Relaxed structures: Si5Ge7N16

In Si5Ge7N16, one N atom in 16 (site 10 of 16) was replaced by C or O. All runs used one cell of 28 atoms, in which the atoms and the lattice relaxed.

C substituting for N (site 10 of 16) in Si5Ge7N16 (P1), 1 in 16, spin-polarized, relaxed in PBE (Quantum ESPRESSO):
28
Lattice="0.0265 -0.0081 5.889 8.1313 0.012 0.0364 4.0761 7.0282 0.0085" pbc="T T T"
N 8.199 4.59 0.838
Si 9.583 3.595 1.218
Ge 6.476 3.996 1.161
Ge 8.389 6.398 1.177
N 6.598 6.95 1.344
N 6.834 2.193 1.367
N 10.846 4.814 1.47
N 9.381 2.735 2.74
N 5.87 4.552 2.846
N 9.24 6.632 2.808
Ge 7.786 1.773 2.9
Si 10.783 5.837 2.914
Ge 5.747 6.406 2.924
N 12.109 6.965 2.923
N 4.156 2.413 3.765
Ge 4.329 0.594 4.103
Ge 2.433 3.022 4.116
Si 5.526 3.427 4.146
N 10.906 4.862 4.346
N 2.526 0.141 4.361
N 6.846 2.289 4.413
C 5.296 0.291 5.711
N 5.306 4.289 5.659
Si 6.877 1.223 5.822
N 1.838 2.404 5.803
Ge 3.751 5.305 5.831
N 8.221 0.118 5.856
Si 1.754 0.64 5.851

O substituting for N (site 10 of 16) in Si5Ge7N16 (P1), 1 in 16, relaxed in PBE (Quantum ESPRESSO):
28
Lattice="-0.0355 -0.0369 5.882 8.1575 0.0159 -0.049 4.0925 7.0516 -0.0689" pbc="T T T"
Si 1.744 0.65 -0.011
N 8.177 4.553 0.778
Ge 8.34 6.406 1.014
Si 9.593 3.6 1.105
Ge 6.454 3.983 1.099
N 6.782 2.158 1.259
N 10.847 4.839 1.321
N 6.548 6.976 1.325
N 9.389 2.71 2.616
N 9.239 6.651 2.666
Ge 7.774 1.769 2.777
N 5.816 4.548 2.768
Si 10.776 5.845 2.777
N 12.093 6.982 2.8
Ge 5.71 6.405 2.879
N 4.132 2.386 3.762
Ge 4.315 0.583 4.018
Ge 2.397 3 4.089
Si 5.498 3.439 4.075
N 10.902 4.84 4.188
N 6.86 2.342 4.297
N 2.547 0.079 4.408
O 5.523 0.319 5.407
N 5.25 4.297 5.587
Si 6.892 1.25 5.661
N 8.194 0.107 5.76
N 1.784 2.379 5.771
Ge 3.686 5.305 5.769
